Computed properties of LiCrPO4 (I-4)

LiCrPO4 was modelled from LiCoPO4 (I-4) by replacing Co by Cr.

Structure relaxed by PBEsol in the program VASP. Relaxed separately: the machine-learned potential PET-OMat-S.

Computing times, on virtual CPUs of a shared server
Method | k-points | One run
PBEsol (VASP) | 7×7×7 | 2.7 min on 1 CPU
PET-OMat-S | n/a | under 1 s on 1 CPU
One run is the wall time to compute the 7-atom cell from scratch, at fixed geometry with those k-points, plus any analysis of its bands, orbitals and charges, which differs between methods.

The cell's proportions changed by 26% as it relaxed. The formation energy's elemental references include orthorhombic P. Bulk LiCrPO4 was computed with parallel spins. At its relaxed geometry under PBEsol, the lower of two antiparallel starts ends within 15 meV per magnetic atom, so the true order is left open.

Band gap (eV): PBEsol gives 0.80
Formation energy (eV/atom): PBEsol gives −2.058
Spin moment per atom (μB): PBEsol gives 0.57
Volume per atom (Å³): PBEsol gives 11.77, PET-OMat-S gives 12.63
Bulk modulus (GPa): PET-OMat-S gives 60
Harmonic-mean electron mass (m_e): PBEsol gives 2.304

In PBEsol the valence edge is mainly Cr d; the conduction edge is mainly Cr d.

At 0 K, PET-OMat-S finds no imaginary vibration in a supercell of 56 atoms.

{"space_group": "I-4 (No. 82)", "abc_angstrom": [5.12, 5.12, 6.283], "angles": [90, 90, 90], "sites": [["Li", "2b", 0, 0, 0.5], ["O", "8g", 0.1749, 0.3214, 0.3904], ["P", "2c", 0, 0.5, 0.25], ["Cr", "2a", 0, 0, 0]]}

Li has 4 O at 2.00 Å; Cr has 4 O at 2.02 Å; P has 4 O at 1.55 Å.